Relaxed structures: Sn2SSe

In Sn2SSe, every Sn atom was replaced by Zn, Ge or Cd. Each began in the structure of Sn2SSe, and the atoms and the lattice relaxed within its symmetry.

Zn2SSe (R-3m), held on the lattice of Sn2SSe, relaxed in PBE (VASP):
{"group": "R-3m", "cell": {"a": 4.21, "c": 20.609}, "sites": [["S", "3b", 0, 0, 0.5], ["Se", "3a", 0, 0, 0], ["Zn", "6c", 0, 0, 0.2458]]}
